Relaxed structures: Y4Sb3

In Y4Sb3, one Sb atom in 12 was replaced by Si, In or Bi. All runs used one cell of 28 atoms, in which the atoms and the lattice relaxed.

Y4Sb3 (I-43d), relaxed in r2SCAN (VASP):
{"group": "I-43d", "cell": {"a": 9.203}, "sites": [["Sb", "12b", 0, 0.25, 0.875], ["Y", "16c", 0.0717, 0.4283, 0.5717]]}

Y4Sb3 (I-43d), relaxed in PBEsol (VASP):
{"group": "I-43d", "cell": {"a": 9.083}, "sites": [["Sb", "12b", 0, 0.25, 0.875], ["Y", "16c", 0.0723, 0.4277, 0.5723]]}

Si substituting for Sb in Y4Sb3 (I-43d), 1 in 12, relaxed in r2SCAN (VASP):
{"group": "P-4", "cell": {"a": 9.148, "c": 9.223}, "sites": [["Sb", "1d", 0.5, 0.5, 0.5], ["Sb", "2g", 0, 0.5, 0.2475], ["Sb", "4h", 0.1227, 0.749, 0.621], ["Sb", "4h", 0.2493, 0.3786, 0.8745], ["Si", "1a", 0, 0, 0], ["Y", "4h", 0.0681, 0.6948, 0.947], ["Y", "4h", 0.0694, 0.8237, 0.2952], ["Y", "4h", 0.1792, 0.4255, 0.5514], ["Y", "4h", 0.322, 0.4276, 0.1959]]}

Si substituting for Sb in Y4Sb3 (I-43d), 1 in 12, relaxed in PBEsol (VASP):
{"group": "P-4", "cell": {"a": 9.033, "c": 9.088}, "sites": [["Sb", "1d", 0.5, 0.5, 0.5], ["Sb", "2g", 0, 0.5, 0.2474], ["Sb", "4h", 0.1236, 0.7493, 0.6211], ["Sb", "4h", 0.2488, 0.3788, 0.875], ["Si", "1a", 0, 0, 0], ["Y", "4h", 0.0694, 0.6923, 0.9472], ["Y", "4h", 0.0704, 0.8251, 0.2951], ["Y", "4h", 0.1783, 0.4255, 0.5512], ["Y", "4h", 0.3226, 0.4278, 0.197]]}

In substituting for Sb in Y4Sb3 (I-43d), 1 in 12, relaxed in r2SCAN (VASP):
{"group": "P-4", "cell": {"a": 9.216, "c": 9.216}, "sites": [["In", "1a", 0, 0, 0], ["Sb", "1d", 0.5, 0.5, 0.5], ["Sb", "2g", 0, 0.5, 0.2501], ["Sb", "4h", 0.1253, 0.7494, 0.6244], ["Sb", "4h", 0.2502, 0.3757, 0.8748], ["Y", "4h", 0.0708, 0.6782, 0.9461], ["Y", "4h", 0.0718, 0.8227, 0.3039], ["Y", "4h", 0.1788, 0.428, 0.553], ["Y", "4h", 0.322, 0.4297, 0.1969]]}

In substituting for Sb in Y4Sb3 (I-43d), 1 in 12, relaxed in PBEsol (VASP):
{"group": "P-4", "cell": {"a": 9.09, "c": 9.097}, "sites": [["In", "1a", 0, 0, 0], ["Sb", "1d", 0.5, 0.5, 0.5], ["Sb", "2g", 0, 0.5, 0.2506], ["Sb", "4h", 0.1249, 0.7498, 0.6251], ["Sb", "4h", 0.2504, 0.3748, 0.8751], ["Y", "4h", 0.0719, 0.676, 0.947], ["Y", "4h", 0.0728, 0.8227, 0.3041], ["Y", "4h", 0.1779, 0.4277, 0.553], ["Y", "4h", 0.3222, 0.4283, 0.1979]]}

Bi substituting for Sb in Y4Sb3 (I-43d), 1 in 12, relaxed in r2SCAN (VASP):
{"group": "P-4", "cell": {"a": 9.227, "c": 9.2}, "sites": [["Bi", "1a", 0, 0, 0], ["Sb", "1d", 0.5, 0.5, 0.5], ["Sb", "2g", 0, 0.5, 0.2513], ["Sb", "4h", 0.126, 0.7506, 0.6267], ["Sb", "4h", 0.2501, 0.3735, 0.8754], ["Y", "4h", 0.0727, 0.8209, 0.3069], ["Y", "4h", 0.0728, 0.6734, 0.9465], ["Y", "4h", 0.1781, 0.4294, 0.5544], ["Y", "4h", 0.3217, 0.429, 0.1972]]}

Bi substituting for Sb in Y4Sb3 (I-43d), 1 in 12, relaxed in PBEsol (VASP):
{"group": "P-4", "cell": {"a": 9.102, "c": 9.09}, "sites": [["Bi", "1a", 0, 0, 0], ["Sb", "1d", 0.5, 0.5, 0.5], ["Sb", "2g", 0, 0.5, 0.2511], ["Sb", "4h", 0.1253, 0.7504, 0.6267], ["Sb", "4h", 0.2502, 0.3738, 0.8751], ["Y", "4h", 0.0732, 0.8211, 0.306], ["Y", "4h", 0.0734, 0.6732, 0.9475], ["Y", "4h", 0.1777, 0.4285, 0.5533], ["Y", "4h", 0.3222, 0.4279, 0.1976]]}
